In4Ga3P5As2 (R3m)

The starting structure is that of InP (F-43m), with 3/7 of the In replaced by Ga and 2/7 of the P replaced by As in one ordered arrangement.

How was it computed?
VASP relaxed the cell in PBEsol, with PBE PAW potentials (P, Ga_d, As, In_d), a 450 eV cutoff, Gaussian smearing of 0.1 eV. A copy was also relaxed with the machine-learned potential PET-OMAD-S.

Computing times, on virtual CPUs of a shared server
Method | k-points | One run
PBEsol (VASP) | 9×9×9 | 2.7 min on 16 CPUs
PET-OMAD-S | n/a | under 1 s on 1 CPU
One run is the wall time to compute the 14-atom cell from scratch, at fixed geometry with those k-points, plus any analysis of its bands, orbitals and charges, which differs between methods.

The formation energy's elemental references include orthorhombic P.

Where are the atoms?
The crystal is trigonal (R3m). Its primitive cell in POSCAR format:
In4Ga3P5As2
1.0
2.0343 3.5235 0
-2.0343 3.5235 0
0 -2.349 23.3061
P Ga As In
5 3 2 4
Direct
0.9611 0.9611 0.8833
0.8247 0.8247 0.474
0.1089 0.1089 0.3266
0.393 0.393 0.1791
0.6772 0.6772 0.0316
0.2844 0.2844 0.8533
0.5714 0.5714 0.7141
0.8583 0.8583 0.5749
0.2493 0.2493 0.7479
0.5363 0.5363 0.6088
0.9976 0.9976 0.9928
0.1451 0.1451 0.4354
0.4293 0.4293 0.2879
0.7135 0.7135 0.1404

In has 4 P at 2.52 to 2.55 Å.

What does the calculation predict?
Property | PBEsol | PET-OMAD-S
Band gap (eV) | 0.43 | n/a
Formation energy (eV/atom) | −0.247 | −0.246
Volume per atom (Å³) | 23.86 | 23.90
Bulk modulus (GPa) | n/a | 65

In PBEsol the gap is direct; the valence edge is mainly P p and As p; the conduction edge is mainly Ga s and P s.

What is known of its stability?
At 0 K, PET-OMAD-S finds no imaginary vibration in a supercell of 56 atoms.